Relaxed structures: Pb5S3Se2

In Pb5S3Se2, one S atom in 9 (site 1 of 2) was replaced by N, P or Br. All runs used one cell of 30 atoms, in which the atoms and the lattice relaxed.

Pb5S3Se2 (C2/m), relaxed in PBEsol:
{"group": "C2/m", "cell": {"a": 14.02, "b": 4.23, "c": 10.371, "beta": 119.51}, "sites": [["Pb", "2c", 0, 0, 0.5], ["Pb", "4i", 0.0936, 0.5, 0.8979], ["Pb", "4i", 0.1969, 0, 0.3041], ["S", "2a", 0, 0, 0], ["S", "4i", 0.1009, 0.5, 0.4052], ["Se", "4i", 0.2025, 0, 0.8024]]}

N substituting for S (site 1 of 2) in Pb5S3Se2 (C2/m), 1 in 9, relaxed in PBEsol:
30
Lattice="-7.0019 -6.2412 -0.0068 -7.0015 6.2408 -0.0067 5.0836 0 -8.9023" pbc="T T T"
S -1.914 -2.107 -8.906
S -1.914 2.104 -8.906
N -8.83 -0.002 -8.773
Pb -3.558 -4.395 -8.122
Pb -3.558 4.391 -8.122
Pb -3.752 -0.003 -7.988
Se -5.674 -2.154 -7.195
Se -5.674 2.15 -7.195
Se 1.254 -0.002 -7.135
Pb -7.763 -0.002 -6.518
Pb -0.682 -2.093 -6.206
Pb -0.682 2.088 -6.205
S -2.556 -4.173 -5.32
S -2.556 4.169 -5.32
S -2.528 -0.001 -5.216
Pb -4.485 -2.09 -4.463
Pb 2.542 -0.003 -4.457
Pb -4.484 2.085 -4.463
S -6.367 -4.181 -3.599
S -6.347 -0.002 -3.62
S -6.367 4.178 -3.598
Pb -8.231 -2.075 -2.748
Pb -8.23 2.07 -2.748
Pb -1.291 -0.002 -2.627
Se -3.213 -2.141 -1.736
Se -10.151 -0.002 -1.748
Se -3.214 2.138 -1.736
Pb -5.177 -0.002 -0.969
Pb -5.397 -4.416 -0.798
Pb -5.396 4.411 -0.798

P substituting for S (site 1 of 2) in Pb5S3Se2 (C2/m), 1 in 9, relaxed in PBEsol:
{"group": "C2/m", "cell": {"a": 14.073, "b": 12.631, "c": 10.315, "beta": 119.63}, "sites": [["P", "2a", 0, 0, 0], ["Pb", "2c", 0, 0, 0.5], ["Pb", "4h", 0, 0.3336, 0.5], ["Pb", "4i", 0.0924, 0.5, 0.8954], ["Pb", "4i", 0.1927, 0, 0.2941], ["Pb", "8j", 0.0919, 0.1632, 0.9011], ["Pb", "8j", 0.1979, 0.3336, 0.3054], ["S", "4g", 0, 0.3336, 0], ["S", "4i", 0.0992, 0.5, 0.4014], ["S", "8j", 0.1001, 0.1673, 0.4047], ["Se", "4i", 0.2022, 0, 0.8016], ["Se", "8j", 0.2024, 0.3336, 0.8014]]}

P substituting for S (site 1 of 2) in Pb5S3Se2 (C2/m), 1 in 9, relaxed in HSE06:
{"group": "C2/m", "cell": {"a": 14.108, "b": 12.784, "c": 10.472, "beta": 119.4}, "sites": [["P", "2a", 0, 0, 0], ["Pb", "2c", 0, 0, 0.5], ["Pb", "4h", 0, 0.3328, 0.5], ["Pb", "4i", 0.0923, 0.5, 0.8966], ["Pb", "4i", 0.1907, 0, 0.2907], ["Pb", "8j", 0.0941, 0.1638, 0.903], ["Pb", "8j", 0.1976, 0.3347, 0.3066], ["S", "4g", 0, 0.3329, 0], ["S", "4i", 0.0983, 0.5, 0.3991], ["S", "8j", 0.1003, 0.1679, 0.405], ["Se", "4i", 0.201, 0, 0.8009], ["Se", "8j", 0.2025, 0.3346, 0.8007]]}

Br substituting for S (site 1 of 2) in Pb5S3Se2 (C2/m), 1 in 9, relaxed in PBEsol:
{"group": "C2/m", "cell": {"a": 13.935, "b": 12.77, "c": 10.54, "beta": 119.64}, "sites": [["Br", "2a", 0, 0, 0], ["Pb", "2c", 0, 0, 0.5], ["Pb", "4h", 0, 0.3335, 0.5], ["Pb", "4i", 0.0958, 0.5, 0.9035], ["Pb", "4i", 0.2062, 0, 0.3283], ["Pb", "8j", 0.0975, 0.1773, 0.8872], ["Pb", "8j", 0.1951, 0.3321, 0.3007], ["S", "4g", 0, 0.3333, 0], ["S", "4i", 0.099, 0.5, 0.401], ["S", "8j", 0.1011, 0.1676, 0.4068], ["Se", "4i", 0.2017, 0, 0.8015], ["Se", "8j", 0.2048, 0.3367, 0.8019]]}

Br substituting for S (site 1 of 2) in Pb5S3Se2 (C2/m), 1 in 9, relaxed in HSE06:
{"group": "C2/m", "cell": {"a": 14.184, "b": 12.927, "c": 10.597, "beta": 119.54}, "sites": [["Br", "2a", 0, 0, 0], ["Pb", "2c", 0, 0, 0.5], ["Pb", "4h", 0, 0.3334, 0.5], ["Pb", "4i", 0.0966, 0.5, 0.9054], ["Pb", "4i", 0.2074, 0, 0.3302], ["Pb", "8j", 0.0977, 0.1774, 0.8868], ["Pb", "8j", 0.1956, 0.3317, 0.3006], ["S", "4g", 0, 0.335, 0], ["S", "4i", 0.1001, 0.5, 0.4034], ["S", "8j", 0.1012, 0.167, 0.4061], ["Se", "4i", 0.2017, 0, 0.8017], ["Se", "8j", 0.2038, 0.3347, 0.8015]]}
